Relaxed structures: MgSc2SnN4

One point defect at a time was put into MgSc2SnN4: N vacancy (next to 2 Mg, 2 Sc and 1 Sn); Sc vacancy (site 2 of 2); Sn vacancy. The perfect cell has 32 atoms. Its lattice was held, and the atoms relaxed.

MgSc2SnN4 (Pmm2), relaxed in r2SCAN+D3(BJ)-ATM:
{"group": "Pmm2", "cell": {"a": 3.631, "b": 4.513, "c": 6.44}, "sites": [["Mg", "1b", 0, 0.5, 0.6599], ["N", "1a", 0, 0, 0.6712], ["N", "1b", 0, 0.5, 0.0049], ["N", "1c", 0.5, 0, 0.1636], ["N", "1d", 0.5, 0.5, 0.4932], ["Sc", "1a", 0, 0, 0.9877], ["Sc", "1c", 0.5, 0, 0.5091], ["Sn", "1d", 0.5, 0.5, 0.177]]}

A neutral N vacancy (next to 2 Mg, 2 Sc and 1 Sn) in MgSc2SnN4 (Pmm2), 32-atom cell, spin-polarized, relaxed in r2SCAN:
{"group": "Fmm2", "cell": {"a": 9.046, "b": 14.558, "c": 12.913}, "sites": [["Mg", "8c", 0, 0.1256, 0.5723], ["Mg", "8c", 0, 0.134, 0.0674], ["N", "4a", 0, 0, 0.6578], ["N", "8b", 0.25, 0.25, 0.3234], ["N", "8c", 0, 0.1215, 0.4025], ["N", "8c", 0, 0.1274, 0.9031], ["N", "8c", 0, 0.2477, 0.6572], ["N", "8d", 0.2448, 0, 0.8217], ["N", "16e", 0.2428, 0.1226, 0.0719], ["Sc", "8b", 0.25, 0.25, 0.1529], ["Sc", "8d", 0.2338, 0, 0.6527], ["Sc", "16e", 0.2488, 0.1237, 0.4108], ["Sn", "4a", 0, 0, 0.3025], ["Sn", "4a", 0, 0, 0.8221], ["Sn", "8c", 0, 0.2488, 0.3175]]}

A neutral N vacancy (next to 2 Mg, 2 Sc and 1 Sn) in MgSc2SnN4 (Pmm2), 32-atom cell, spin-polarized, relaxed in PBEsol:
{"group": "Fmm2", "cell": {"a": 9.022, "b": 14.509, "c": 12.876}, "sites": [["Mg", "8c", 0, 0.1259, 0.7628], ["Mg", "8c", 0, 0.1326, 0.259], ["N", "4a", 0, 0, 0.8484], ["N", "8b", 0.25, 0.25, 0.0144], ["N", "8c", 0, 0.1212, 0.5933], ["N", "8c", 0, 0.1271, 0.0946], ["N", "8c", 0, 0.2481, 0.8478], ["N", "8d", 0.2453, 0, 0.0123], ["N", "16e", 0.2435, 0.1226, 0.2628], ["Sc", "8b", 0.25, 0.25, 0.3439], ["Sc", "8d", 0.2329, 0, 0.8437], ["Sc", "16e", 0.2487, 0.1236, 0.6017], ["Sn", "4a", 0, 0, 0.013], ["Sn", "4a", 0, 0, 0.4922], ["Sn", "8c", 0, 0.2488, 0.5085]]}

A neutral N vacancy (next to 2 Mg, 2 Sc and 1 Sn) in MgSc2SnN4 (Pmm2), 32-atom cell, spin-polarized, relaxed in r2SCAN+D3(BJ)-ATM:
{"group": "Fmm2", "cell": {"a": 9.026, "b": 14.522, "c": 12.879}, "sites": [["Mg", "8c", 0, 0.1255, 0.7632], ["Mg", "8c", 0, 0.1335, 0.2585], ["N", "4a", 0, 0, 0.8486], ["N", "8b", 0.25, 0.25, 0.0143], ["N", "8c", 0, 0.1214, 0.5934], ["N", "8c", 0, 0.1274, 0.0941], ["N", "8c", 0, 0.2478, 0.848], ["N", "8d", 0.245, 0, 0.0125], ["N", "16e", 0.2429, 0.1226, 0.2628], ["Sc", "8b", 0.25, 0.25, 0.3438], ["Sc", "8d", 0.2341, 0, 0.8436], ["Sc", "16e", 0.2489, 0.1237, 0.6017], ["Sn", "4a", 0, 0, 0.0129], ["Sn", "4a", 0, 0, 0.4931], ["Sn", "8c", 0, 0.2488, 0.5085]]}

A neutral Sc vacancy (site 2 of 2) in MgSc2SnN4 (Pmm2), 32-atom cell, spin-polarized, relaxed in r2SCAN:
{"group": "Fmm2", "cell": {"a": 9.046, "b": 14.558, "c": 12.913}, "sites": [["Mg", "16e", 0.2429, 0.1242, 0.8247], ["N", "4a", 0, 0, 0.0914], ["N", "4a", 0, 0, 0.5663], ["N", "8b", 0.25, 0.25, 0.4101], ["N", "8c", 0, 0.1269, 0.3225], ["N", "8c", 0, 0.1339, 0.8129], ["N", "8c", 0, 0.2475, 0.5748], ["N", "8d", 0.242, 0, 0.4034], ["N", "16e", 0.2493, 0.1237, 0.1505], ["Sc", "4a", 0, 0, 0.3999], ["Sc", "8c", 0, 0.1196, 0.6542], ["Sc", "8c", 0, 0.1277, 0.1653], ["Sc", "8c", 0, 0.2473, 0.4057], ["Sn", "8b", 0.25, 0.25, 0.0684], ["Sn", "8d", 0.2304, 0, 0.0596]]}

A neutral Sc vacancy (site 2 of 2) in MgSc2SnN4 (Pmm2), 32-atom cell, spin-polarized, relaxed in PBEsol:
{"group": "Fmm2", "cell": {"a": 9.022, "b": 14.509, "c": 12.876}, "sites": [["Mg", "16e", 0.2397, 0.1235, 0.5151], ["N", "4a", 0, 0, 0.258], ["N", "4a", 0, 0, 0.785], ["N", "8b", 0.25, 0.25, 0.1], ["N", "8c", 0, 0.1266, 0.014], ["N", "8c", 0, 0.1359, 0.5023], ["N", "8c", 0, 0.2481, 0.2645], ["N", "8d", 0.2399, 0, 0.0942], ["N", "16e", 0.2492, 0.1238, 0.8422], ["Sc", "4a", 0, 0, 0.0917], ["Sc", "8c", 0, 0.1205, 0.3462], ["Sc", "8c", 0, 0.1281, 0.8568], ["Sc", "8c", 0, 0.2481, 0.0953], ["Sn", "8b", 0.25, 0.25, 0.2592], ["Sn", "8d", 0.2299, 0, 0.7503]]}

A neutral Sc vacancy (site 2 of 2) in MgSc2SnN4 (Pmm2), 32-atom cell, spin-polarized, relaxed in r2SCAN+D3(BJ)-ATM:
{"group": "Fmm2", "cell": {"a": 9.026, "b": 14.522, "c": 12.879}, "sites": [["Mg", "16e", 0.2431, 0.1243, 0.5154], ["N", "4a", 0, 0, 0.2572], ["N", "4a", 0, 0, 0.7816], ["N", "8b", 0.25, 0.25, 0.1008], ["N", "8c", 0, 0.127, 0.0133], ["N", "8c", 0, 0.1331, 0.5043], ["N", "8c", 0, 0.2474, 0.2658], ["N", "8d", 0.2422, 0, 0.094], ["N", "16e", 0.2494, 0.1237, 0.8417], ["Sc", "4a", 0, 0, 0.0906], ["Sc", "8c", 0, 0.1195, 0.3454], ["Sc", "8c", 0, 0.1276, 0.8561], ["Sc", "8c", 0, 0.2475, 0.0966], ["Sn", "8b", 0.25, 0.25, 0.2594], ["Sn", "8d", 0.2307, 0, 0.7504]]}

A neutral Sn vacancy in MgSc2SnN4 (Pmm2), 32-atom cell, spin-polarized, relaxed in r2SCAN:
{"group": "Fmm2", "cell": {"a": 9.046, "b": 14.558, "c": 12.913}, "sites": [["Mg", "8c", 0, 0.1244, 0.5767], ["Mg", "8c", 0, 0.1327, 0.0661], ["N", "4a", 0, 0, 0.135], ["N", "4a", 0, 0, 0.657], ["N", "8b", 0.25, 0.25, 0.3204], ["N", "8c", 0, 0.1247, 0.9028], ["N", "8c", 0, 0.1392, 0.415], ["N", "8c", 0, 0.2482, 0.6589], ["N", "8d", 0.2406, 0, 0.8206], ["N", "16e", 0.2471, 0.124, 0.0706], ["Sc", "8b", 0.25, 0.25, 0.1528], ["Sc", "8d", 0.2477, 0, 0.1556], ["Sc", "16e", 0.2354, 0.1216, 0.4067], ["Sn", "4a", 0, 0, 0.8188], ["Sn", "8c", 0, 0.2469, 0.8191]]}

A neutral Sn vacancy in MgSc2SnN4 (Pmm2), 32-atom cell, spin-polarized, relaxed in PBEsol:
{"group": "Fmm2", "cell": {"a": 9.022, "b": 14.509, "c": 12.876}, "sites": [["Mg", "8c", 0, 0.1237, 0.7676], ["Mg", "8c", 0, 0.1309, 0.2569], ["N", "4a", 0, 0, 0.3298], ["N", "4a", 0, 0, 0.8478], ["N", "8b", 0.25, 0.25, 0.011], ["N", "8c", 0, 0.1249, 0.0937], ["N", "8c", 0, 0.1386, 0.6059], ["N", "8c", 0, 0.2484, 0.849], ["N", "8d", 0.2414, 0, 0.0117], ["N", "16e", 0.247, 0.1239, 0.2615], ["Sc", "8b", 0.25, 0.25, 0.3431], ["Sc", "8d", 0.2413, 0, 0.3471], ["Sc", "16e", 0.235, 0.1216, 0.5976], ["Sn", "4a", 0, 0, 0.0089], ["Sn", "8c", 0, 0.2473, 0.0098]]}

A neutral Sn vacancy in MgSc2SnN4 (Pmm2), 32-atom cell, spin-polarized, relaxed in r2SCAN+D3(BJ)-ATM:
{"group": "Fmm2", "cell": {"a": 9.026, "b": 14.522, "c": 12.879}, "sites": [["Mg", "8c", 0, 0.1243, 0.7675], ["Mg", "8c", 0, 0.1327, 0.2571], ["N", "4a", 0, 0, 0.3264], ["N", "4a", 0, 0, 0.8478], ["N", "8b", 0.25, 0.25, 0.0113], ["N", "8c", 0, 0.1247, 0.0938], ["N", "8c", 0, 0.1389, 0.6058], ["N", "8c", 0, 0.2482, 0.8496], ["N", "8d", 0.2409, 0, 0.0114], ["N", "16e", 0.247, 0.124, 0.2615], ["Sc", "8b", 0.25, 0.25, 0.3436], ["Sc", "8d", 0.2474, 0, 0.3466], ["Sc", "16e", 0.2355, 0.1216, 0.5976], ["Sn", "4a", 0, 0, 0.0097], ["Sn", "8c", 0, 0.247, 0.01]]}
